MnNi2B2O6 (Pnnm)

The starting structure is that of Mn3B2O6 (Pnnm), with the Mn on one of its sites replaced by Ni.

VASP relaxed the atoms and the lattice in PBE+U, with PBE PAW potentials (B, O, Mn_pv, Ni_pv), a 520 eV cutoff, Gaussian smearing of 0.05 eV, U = 3.9 eV on Mn d, U = 6.2 eV on Ni d and 5×4×3 k-points along the computed cell's own vectors. r2SCAN was run once at that geometry, with no U, from the same starting spins. The spins are collinear and spin–orbit coupling is left out, so no moment has an orbital part. An atom's moment is the part within a sphere round it, so the atoms' moments needn't add up to the cell's. In a test, such moments on V to Ni lay typically 0.2 to 0.4 μB from measured ordered moments. In a test, a search of spin orders like the one below ended with antiparallel spins for three in four known antiferromagnets, and with parallel ones for seven in eight ferromagnets.

Computing times, on virtual CPUs of a shared Intel Xeon server
Method | k-points | Work | Runs | Total CPU time
PBE+U (VASP) | 5×4×3 | 1 cell of 22 atoms, relaxed | 6 | 95 min
r2SCAN (VASP) | 5×4×3 | 1 cell of 22 atoms, fixed geometry | 1 | 34 min
A total includes any relaxation, mostly from another method's geometry, and further runs for band edges, spin states, other properties or references, whose cells and meshes can differ.

The PBE+U formation energy is against the pure elements, each relaxed by the same method but with no U on Mn or Ni. It includes the fitted corrections of Wang et al. (2021) that the Materials Project uses: −0.687 eV for each O, −1.668 eV for each Mn and −2.541 eV for each Ni. In a test on known compounds, such values lay typically 0.05 eV per atom from measured enthalpies, and over 0.18 in one case of ten. It doesn't show whether the crystal is stable against other compounds.

The crystal is orthorhombic (Pnnm). Its 22-atom cell in JSON:
{"lattice_angstrom": [[4.607, 0.0, 0.0], [0.0, 5.5815, 0.0], [0.0, 0.0, 8.3397]], "species": ["B", "B", "B", "B", "O", "O", "O", "O", "O", "O", "O", "O", "O", "O", "O", "O", "Mn", "Mn", "Ni", "Ni", "Ni", "Ni"], "fractional": [[0.0348, 0.7368, 0.0], [0.4652, 0.2368, 0.5], [0.9652, 0.2632, 0.0], [0.5348, 0.7632, 0.5], [0.2449, 0.8317, 0.5], [0.7449, 0.6683, 0.0], [0.2551, 0.3317, 0.0], [0.7551, 0.1683, 0.5], [0.3144, 0.287, 0.6422], [0.8144, 0.213, 0.8578], [0.3144, 0.287, 0.3578], [0.6856, 0.713, 0.3578], [0.8144, 0.213, 0.1422], [0.1856, 0.787, 0.1422], [0.6856, 0.713, 0.6422], [0.1856, 0.787, 0.8578], [0.0, 0.5, 0.5], [0.5, 0.0, 0.0], [0.5, 0.5, 0.1845], [0.0, 0.0, 0.6845], [0.0, 0.0, 0.3155], [0.5, 0.5, 0.8155]]}

Spin moments in μB, in the same order of atoms:
PBE+U: −0.01 0.01 −0.01 0.01 0.07 −0.07 −0.07 0.07 0.02 −0.02 0.02 0.02 −0.02 −0.02 0.02 −0.02 4.62 −4.62 −1.81 1.81 1.81 −1.81
r2SCAN: −0.01 0.01 −0.01 0.01 0.10 −0.10 −0.10 0.10 0.03 −0.03 0.03 0.03 −0.03 −0.03 0.03 −0.03 4.54 −4.54 −1.70 1.70 1.70 −1.70

Net spin moment of the 22-atom cell: PBE+U gives 0.00 μB, r2SCAN gives 0.00 μB
Formation energy: PBE+U gives −2.113 eV/atom
Volume: PBE+U gives 9.75 Å³ per atom

In PBE+U the state given has antiparallel spins that cancel, and a gap at the computed k-points. Its spins started with sizes of 5 μB on Mn and 3 μB on Ni. The crystal was first relaxed from a start with parallel spins, and two other patterns of signs were then tried at that geometry. The lower lay 3 meV per atom of Mn or Ni below the first state, so it was relaxed in its turn and is the one given. The first had parallel spins, with a net moment of 18.00 μB for this cell. So small a difference leaves the true order open. The relaxation kept the symmetry of the atoms and their starting spins. Any distortions of under 0.02 Å were then averaged out.